Relaxed structures: InGaSTe

In InGaSTe, every In atom was replaced by Na, Cu or Hg. Each began in the structure of InGaSTe, and the atoms and the lattice relaxed within its symmetry.

InGaSTe (P-3m1), relaxed in LDA (VASP):
{"group": "P-3m1", "cell": {"a": 3.898, "c": 16.144}, "sites": [["Ga", "2d", "1/3", "2/3", 0.3552], ["In", "2d", "1/3", "2/3", 0.1955], ["S", "2d", "1/3", "2/3", 0.589], ["Te", "2d", "1/3", "2/3", 0.9029]]}

InGaSTe (P-3m1), relaxed in vdW-DF3-opt2 (Quantum ESPRESSO):
{"group": "P-3m1", "cell": {"a": 3.973, "c": 16.459}, "sites": [["Ga", "2d", "1/3", "2/3", 0.3553], ["In", "2d", "1/3", "2/3", 0.1957], ["S", "2d", "1/3", "2/3", 0.5892], ["Te", "2d", "1/3", "2/3", 0.9015]]}

NaGaSTe (P-3m1), unstable to distortion according to a learned potential, relaxed in rVV10 (our DFT code):
{"group": "P-3m1", "cell": {"a": 3.621, "c": 19.399}, "sites": [["Ga", "2d", "1/3", "2/3", 0.3716], ["Na", "2d", "1/3", "2/3", 0.2177], ["S", "2d", "1/3", "2/3", 0.5687], ["Te", "2d", "1/3", "2/3", 0.9047]]}

NaGaSTe (P-3m1), unstable to distortion according to a learned potential, relaxed in LDA (VASP):
{"group": "P-3m1", "cell": {"a": 3.463, "c": 18.972}, "sites": [["Ga", "2d", "1/3", "2/3", 0.3725], ["Na", "2d", "1/3", "2/3", 0.2187], ["S", "2d", "1/3", "2/3", 0.566], ["Te", "2d", "1/3", "2/3", 0.9073]]}

NaGaSTe (P-3m1), unstable to distortion according to a learned potential, relaxed in vdW-DF3-opt2 (Quantum ESPRESSO):
{"group": "P-3m1", "cell": {"a": 3.545, "c": 19.27}, "sites": [["Ga", "2d", "1/3", "2/3", 0.3721], ["Na", "2d", "1/3", "2/3", 0.2181], ["S", "2d", "1/3", "2/3", 0.5669], ["Te", "2d", "1/3", "2/3", 0.9064]]}

NaGaSTe (P-3m1), unstable to distortion according to a learned potential, relaxed in HSE06+D3(BJ) (our DFT code):
{"group": "P-3m1", "cell": {"a": 3.438, "c": 19.241}, "sites": [["Ga", "2d", "1/3", "2/3", 0.3718], ["Na", "2d", "1/3", "2/3", 0.2189], ["S", "2d", "1/3", "2/3", 0.5675], ["Te", "2d", "1/3", "2/3", 0.9077]]}

CuGaSTe (P-3m1), unstable to distortion according to a learned potential, relaxed in rVV10 (our DFT code):
{"group": "P-3m1", "cell": {"a": 3.769, "c": 15.74}, "sites": [["Cu", "2d", "1/3", "2/3", 0.1871], ["Ga", "2d", "1/3", "2/3", 0.3401], ["S", "2d", "1/3", "2/3", 0.593], ["Te", "2d", "1/3", "2/3", 0.8976]]}

CuGaSTe (P-3m1), unstable to distortion according to a learned potential, relaxed in LDA (VASP):
{"group": "P-3m1", "cell": {"a": 3.602, "c": 15.345}, "sites": [["Cu", "2d", "1/3", "2/3", 0.1874], ["Ga", "2d", "1/3", "2/3", 0.3395], ["S", "2d", "1/3", "2/3", 0.5913], ["Te", "2d", "1/3", "2/3", 0.9025]]}

CuGaSTe (P-3m1), unstable to distortion according to a learned potential, relaxed in vdW-DF3-opt2 (Quantum ESPRESSO):
{"group": "P-3m1", "cell": {"a": 3.658, "c": 15.684}, "sites": [["Cu", "2d", "1/3", "2/3", 0.1891], ["Ga", "2d", "1/3", "2/3", 0.34], ["S", "2d", "1/3", "2/3", 0.591], ["Te", "2d", "1/3", "2/3", 0.9024]]}

CuGaSTe (P-3m1), unstable to distortion according to a learned potential, relaxed in HSE06+D3(BJ) (our DFT code):
{"group": "P-3m1", "cell": {"a": 3.558, "c": 15.527}, "sites": [["Cu", "2d", "1/3", "2/3", 0.1875], ["Ga", "2d", "1/3", "2/3", 0.3397], ["S", "2d", "1/3", "2/3", 0.5908], ["Te", "2d", "1/3", "2/3", 0.9088]]}

HgGaSTe (P-3m1), relaxed in rVV10 (our DFT code):
{"group": "P-3m1", "cell": {"a": 3.652, "c": 18.442}, "sites": [["Ga", "2d", "1/3", "2/3", 0.357], ["Hg", "2d", "1/3", "2/3", 0.2185], ["S", "2d", "1/3", "2/3", 0.584], ["Te", "2d", "1/3", "2/3", 0.9023]]}

HgGaSTe (P-3m1), relaxed in LDA (VASP):
{"group": "P-3m1", "cell": {"a": 3.526, "c": 17.896}, "sites": [["Ga", "2d", "1/3", "2/3", 0.355], ["Hg", "2d", "1/3", "2/3", 0.2165], ["S", "2d", "1/3", "2/3", 0.5845], ["Te", "2d", "1/3", "2/3", 0.9038]]}

HgGaSTe (P-3m1), relaxed in vdW-DF3-opt2 (Quantum ESPRESSO):
{"group": "P-3m1", "cell": {"a": 3.59, "c": 18.228}, "sites": [["Ga", "2d", "1/3", "2/3", 0.3556], ["Hg", "2d", "1/3", "2/3", 0.2175], ["S", "2d", "1/3", "2/3", 0.5843], ["Te", "2d", "1/3", "2/3", 0.9034]]}

HgGaSTe (P-3m1), relaxed in HSE06+D3(BJ) (our DFT code):
{"group": "P-3m1", "cell": {"a": 3.529, "c": 17.822}, "sites": [["Ga", "2d", "1/3", "2/3", 0.3548], ["Hg", "2d", "1/3", "2/3", 0.215], ["S", "2d", "1/3", "2/3", 0.5846], ["Te", "2d", "1/3", "2/3", 0.9062]]}

NaGaSTe (P-3m1), held on the lattice of InGaSTe, relaxed in r2SCAN+D3(BJ) (our DFT code):
{"group": "P-3m1", "cell": {"a": 3.95, "c": 16.628}, "sites": [["Ga", "2d", "1/3", "2/3", 0.3693], ["Na", "2d", "1/3", "2/3", 0.1932], ["S", "2d", "1/3", "2/3", 0.5754], ["Te", "2d", "1/3", "2/3", 0.9333]]}

NaGaSTe (P-3m1), held on the lattice of InGaSTe, relaxed in rVV10 (our DFT code):
{"group": "P-3m1", "cell": {"a": 4.041, "c": 16.567}, "sites": [["Ga", "2d", "1/3", "2/3", 0.3712], ["Na", "2d", "1/3", "2/3", 0.194], ["S", "2d", "1/3", "2/3", 0.5729], ["Te", "2d", "1/3", "2/3", 0.9314]]}

NaGaSTe (P-3m1), held on the lattice of InGaSTe, relaxed in LDA (VASP):
{"group": "P-3m1", "cell": {"a": 3.898, "c": 16.15}, "sites": [["Ga", "2d", "1/3", "2/3", 0.3754], ["Na", "2d", "1/3", "2/3", 0.1974], ["S", "2d", "1/3", "2/3", 0.5682], ["Te", "2d", "1/3", "2/3", 0.9329]]}

NaGaSTe (P-3m1), held on the lattice of InGaSTe, relaxed in vdW-DF3-opt2 (Quantum ESPRESSO):
{"group": "P-3m1", "cell": {"a": 3.973, "c": 16.469}, "sites": [["Ga", "2d", "1/3", "2/3", 0.3724], ["Na", "2d", "1/3", "2/3", 0.1953], ["S", "2d", "1/3", "2/3", 0.5707], ["Te", "2d", "1/3", "2/3", 0.9328]]}

NaGaSTe (P-3m1), held on the lattice of InGaSTe, relaxed in HSE06+D3(BJ) (our DFT code):
{"group": "P-3m1", "cell": {"a": 3.901, "c": 16.188}, "sites": [["Ga", "2d", "1/3", "2/3", 0.373], ["Na", "2d", "1/3", "2/3", 0.1959], ["S", "2d", "1/3", "2/3", 0.5708], ["Te", "2d", "1/3", "2/3", 0.9339]]}
